Crystal record: Ge2SnSe2Te2 (C2/m)

This crystal was modelled from Ge2PtSe2Te2 (C2/m) by replacing Pt by Sn.

Method
The geometry is from rev-vdW-DF2 (VASP, 500 eV cutoff) under symmetry constraints. Single-point runs followed with TASK (VASP). Values from r2SCAN+rVV10 (VASP) follow a separate relaxation.

Computing times, on virtual CPUs of a shared Intel Xeon server
Method | k-points | One run
rev-vdW-DF2 (VASP) | 10×10×5 | 2.1 min on 12 CPUs
r2SCAN+rVV10 (VASP) | 10×10×5 | 5 min on 16 CPUs
TASK (VASP) | 10×10×5 | 24 min on 6 CPUs
HSE12s (VASP) | 5×5×3 | 40 min on 16 CPUs
One run is the wall time to compute the 7-atom cell from scratch, at fixed geometry with those k-points, plus any analysis of its bands, orbitals and charges, which differs between methods.

TASK is a meta-GGA for band gaps, whose exchange depends strongly on the kinetic energy density, with LDA correlation. The density of states is a broadened average over interpolated bands, and can be 20% or more from the value at the Fermi level itself.

Structure
The crystal is monoclinic (C2/m). Its primitive cell in extended XYZ format, in Å:
7
Lattice="6.126 -1.9583 0.1619 6.126 1.9583 0.1619 -3.9849 0 7.8338" pbc="T T T"
Ge 2.557 0 1.293
Ge 5.71 0 6.864
Se 0.213 0 5.183
Se 8.054 0 2.975
Te 5.181 0 2.247
Te 3.086 0 5.91
Sn 0 0 0

Properties
Property | rev-vdW-DF2 | r2SCAN+rVV10 | TASK
Formation energy (eV/atom) | −0.072 | −0.070 | n/a
Volume per atom (Å³) | 27.21 | 28.08 | n/a
Density of states at E_F (states/eV per atom) | 0.41 | 0.24 | 0.30

It has no band gap in rev-vdW-DF2, and the states at the Fermi level are mainly Te p and Se p.